Crystal record: Ta2Si3C5 (R3m)

The starting structure is that of SiC (F-43m), with 2/5 of the Si replaced by Ta in one ordered arrangement.

How was it computed?
We optimised the atoms and lattice with plane-wave PBEsol in VASP, keeping the symmetry. For comparison we relaxed it with the machine-learned potential PET-OMAD-S.

Computing times, on virtual CPUs of a shared server
Method | k-points | One run
PBEsol (VASP) | 11×11×11 | 2.3 min on 2 CPUs
PET-OMAD-S | n/a | under 1 s on 1 CPU
One run is the wall time to compute the 10-atom cell from scratch, at fixed geometry with those k-points, plus any analysis of its bands, orbitals and charges, which differs between methods.

The density of states is a broadened average over interpolated bands, and can be 20% or more from the value at the Fermi level itself. The formation energy's elemental references include diamond-cubic C.

Where are the atoms?
data_Ta2Si3C5
_symmetry_space_group_name_H-M 'R3m'
_symmetry_Int_Tables_number 160
_cell_length_a 3.169
_cell_length_b 3.169
_cell_length_c 40.73
_cell_angle_alpha 90
_cell_angle_beta 90
_cell_angle_gamma 120
loop_
_atom_site_label
_atom_site_fract_x
_atom_site_fract_y
_atom_site_fract_z
C1 0 0 0.0051
C2 0 0 0.5973
C3 0 0 0.2031
C4 0 0 0.794
C5 0 0 0.3996
Si1 0 0 0.5491
Si2 0 0 0.7473
Si3 0 0 0.3523
Ta1 0 0 0.9522
Ta2 0 0 0.15

What is known of its stability?
At 0 K, PET-OMAD-S finds no imaginary vibration in a supercell of 40 atoms. In PBEsol it is unstable against its elements.

What does the calculation predict?
Property | PBEsol | PET-OMAD-S
Formation energy (eV/atom) | 0.034 | 0.014
Bulk modulus (GPa) | n/a | 205
Density of states within 0.4 eV of E_F (states/eV per atom) | 0.30 | n/a